Relaxed structures: Ta2Te3

Biaxial strain was applied to Ta2Te3 in the (001) plane. Positive strain is tensile. The atoms and the rest of the lattice relaxed, so that the only stress is the imposed one.

Ta2Te3 (C2/m), relaxed in r2SCAN+D3(BJ) (VASP):
{"group": "C2/m", "cell": {"a": 14.598, "b": 3.516, "c": 12.242, "beta": 123.18}, "sites": [["Ta", "4i", 0.0833, 0, 0.145], ["Ta", "4i", 0.2271, 0.5, 0.388], ["Te", "4i", 0.0684, 0, 0.3618], ["Te", "4i", 0.1037, 0.5, 0.972], ["Te", "4i", 0.1897, 0.5, 0.7129]]}

Ta2Te3 (C2/m), relaxed in rev-vdW-DF2 (VASP):
{"group": "C2/m", "cell": {"a": 14.729, "b": 3.485, "c": 12.192, "beta": 122.93}, "sites": [["Ta", "4i", 0.083, 0, 0.1454], ["Ta", "4i", 0.2258, 0.5, 0.3879], ["Te", "4i", 0.0674, 0, 0.3652], ["Te", "4i", 0.1035, 0.5, 0.9703], ["Te", "4i", 0.1906, 0.5, 0.7159]]}

Ta2Te3 (C2/m), -1% biaxial strain in the (001) plane, relaxed in r2SCAN+D3(BJ) (VASP):
{"group": "C2/m", "cell": {"a": 14.454, "b": 3.481, "c": 12.215, "beta": 122.78}, "sites": [["Ta", "4i", 0.0832, 0, 0.145], ["Ta", "4i", 0.2281, 0.5, 0.3886], ["Te", "4i", 0.0674, 0, 0.362], ["Te", "4i", 0.1053, 0.5, 0.9722], ["Te", "4i", 0.1883, 0.5, 0.714]]}

Ta2Te3 (C2/m), -1% biaxial strain in the (001) plane, relaxed in rev-vdW-DF2 (VASP):
{"group": "C2/m", "cell": {"a": 14.584, "b": 3.45, "c": 12.164, "beta": 122.49}, "sites": [["Ta", "4i", 0.0828, 0, 0.1454], ["Ta", "4i", 0.2267, 0.5, 0.3884], ["Te", "4i", 0.0663, 0, 0.3656], ["Te", "4i", 0.1052, 0.5, 0.9706], ["Te", "4i", 0.1894, 0.5, 0.7172]]}

Ta2Te3 (C2/m), -0.5% biaxial strain in the (001) plane, relaxed in r2SCAN+D3(BJ) (VASP):
{"group": "C2/m", "cell": {"a": 14.527, "b": 3.499, "c": 12.229, "beta": 122.98}, "sites": [["Ta", "4i", 0.0833, 0, 0.1451], ["Ta", "4i", 0.2275, 0.5, 0.3882], ["Te", "4i", 0.0678, 0, 0.3619], ["Te", "4i", 0.1045, 0.5, 0.9721], ["Te", "4i", 0.189, 0.5, 0.7135]]}

Ta2Te3 (C2/m), -0.5% biaxial strain in the (001) plane, relaxed in rev-vdW-DF2 (VASP):
{"group": "C2/m", "cell": {"a": 14.658, "b": 3.467, "c": 12.18, "beta": 122.73}, "sites": [["Ta", "4i", 0.0829, 0, 0.1454], ["Ta", "4i", 0.2262, 0.5, 0.3882], ["Te", "4i", 0.0668, 0, 0.3654], ["Te", "4i", 0.1043, 0.5, 0.9705], ["Te", "4i", 0.1899, 0.5, 0.7164]]}

Ta2Te3 (C2/m), +0.5% biaxial strain in the (001) plane, relaxed in r2SCAN+D3(BJ) (VASP):
{"group": "C2/m", "cell": {"a": 14.673, "b": 3.534, "c": 12.254, "beta": 123.36}, "sites": [["Ta", "4i", 0.0834, 0, 0.145], ["Ta", "4i", 0.2266, 0.5, 0.3878], ["Te", "4i", 0.0689, 0, 0.3618], ["Te", "4i", 0.1029, 0.5, 0.9719], ["Te", "4i", 0.1904, 0.5, 0.7125]]}

Ta2Te3 (C2/m), +0.5% biaxial strain in the (001) plane, relaxed in rev-vdW-DF2 (VASP):
{"group": "C2/m", "cell": {"a": 14.805, "b": 3.502, "c": 12.205, "beta": 123.14}, "sites": [["Ta", "4i", 0.0831, 0, 0.1454], ["Ta", "4i", 0.2253, 0.5, 0.3877], ["Te", "4i", 0.0679, 0, 0.365], ["Te", "4i", 0.1026, 0.5, 0.9702], ["Te", "4i", 0.1913, 0.5, 0.7154]]}

Ta2Te3 (C2/m), +1% biaxial strain in the (001) plane, relaxed in r2SCAN+D3(BJ) (VASP):
{"group": "C2/m", "cell": {"a": 14.746, "b": 3.551, "c": 12.263, "beta": 123.52}, "sites": [["Ta", "4i", 0.0833, 0, 0.145], ["Ta", "4i", 0.2261, 0.5, 0.3875], ["Te", "4i", 0.0695, 0, 0.362], ["Te", "4i", 0.1022, 0.5, 0.9718], ["Te", "4i", 0.1913, 0.5, 0.7122]]}

Ta2Te3 (C2/m), +1% biaxial strain in the (001) plane, relaxed in rev-vdW-DF2 (VASP):
{"group": "C2/m", "cell": {"a": 14.879, "b": 3.519, "c": 12.219, "beta": 123.33}, "sites": [["Ta", "4i", 0.0831, 0, 0.1453], ["Ta", "4i", 0.2249, 0.5, 0.3875], ["Te", "4i", 0.0685, 0, 0.3648], ["Te", "4i", 0.1018, 0.5, 0.9701], ["Te", "4i", 0.1921, 0.5, 0.7149]]}

Ta2Te3 (C2/m), +1% biaxial strain in the (001) plane, other dimensions held, relaxed in r2SCAN+D3(BJ) (VASP):
{"group": "C2/m", "cell": {"a": 14.746, "b": 3.551, "c": 12.278, "beta": 123.44}, "sites": [["Ta", "4i", 0.0833, 0, 0.1449], ["Ta", "4i", 0.2262, 0.5, 0.3877], ["Te", "4i", 0.0696, 0, 0.362], ["Te", "4i", 0.1022, 0.5, 0.9718], ["Te", "4i", 0.1915, 0.5, 0.7124]]}

Ta2Te3 (C2/m), +1% biaxial strain in the (001) plane, other dimensions held, relaxed in rev-vdW-DF2 (VASP):
{"group": "C2/m", "cell": {"a": 14.879, "b": 3.519, "c": 12.226, "beta": 123.18}, "sites": [["Ta", "4i", 0.083, 0, 0.1453], ["Ta", "4i", 0.225, 0.5, 0.3876], ["Te", "4i", 0.0688, 0, 0.365], ["Te", "4i", 0.1016, 0.5, 0.97], ["Te", "4i", 0.1925, 0.5, 0.7155]]}
